Computed properties of Pb2AsP (Amm2)

Pb2AsP was modelled from GeP (I4mm) by making a 3 + 3 superlattice of P and As (110) planes, then replacing Ge by Pb.

The geometry is from r2SCAN (VASP, 500 eV cutoff) under symmetry constraints. Single-point runs followed with BEEF-vdW (VASP). Values from PBEsol (VASP) and the machine-learned potential PET-MAD-S 1.6 follow a separate relaxation.

Computing times, on virtual CPUs of a shared Intel Xeon server
Method | k-points | One run
r2SCAN (VASP) | 8×8×2 | not given
r2SCAN (GPAW) | 8×8×2 | 7.7 min on 8 CPUs
PBEsol (VASP) | 8×8×2 | not given
BEEF-vdW (VASP) | 8×8×2 | not given
MS2 (VASP) | 8×8×2 | not given
PET-MAD-S 1.6 | n/a | under 1 s on 1 CPU
One run is the wall time to compute the 12-atom cell from scratch, at fixed geometry with those k-points, plus any analysis of its bands, orbitals and charges, which differs between methods.

The formation energy's elemental references include orthorhombic P. BEEF-vdW is a GGA with nonlocal correlation for dispersion forces, fitted with surface chemistry in mind. The density of states is a broadened average over interpolated bands, and can be 20% or more from the value at the Fermi level itself.

data_Pb2AsP
_symmetry_space_group_name_H-M 'Amm2'
_symmetry_Int_Tables_number 38
_cell_length_a 16.939
_cell_length_b 5.746
_cell_length_c 6.534
_cell_angle_alpha 90
_cell_angle_beta 90
_cell_angle_gamma 90
loop_
_atom_site_label
_atom_site_fract_x
_atom_site_fract_y
_atom_site_fract_z
As1 0.3305 0 0.5816
P1 0 0 0.5774
As2 0.5 0 0.0808
P2 0.1637 0 0.0769
Pb1 0.3282 0 0.0125
Pb2 0 0 0.9985
Pb3 0.5 0 0.5102
Pb4 0.1619 0 0.4961

At 0 K, PET-MAD-S 1.6 finds no imaginary vibration in a supercell of 48 atoms. In r2SCAN it is unstable against its elements.

Property | r2SCAN | PBEsol | PET-MAD-S 1.6 | BEEF-vdW
Formation energy (eV/atom) | 0.064 | 0.131 | 0.076 | n/a
Volume per atom (Å³) | 26.50 | 25.60 | 26.38 | n/a
Bulk modulus (GPa) | n/a | n/a | 45 | n/a
Density of states within 0.4 eV of E_F (states/eV per atom) | 0.34 | 0.40 | n/a | 0.39

It has no band gap in r2SCAN, and the states at the Fermi level are mainly As p, P p and Pb s.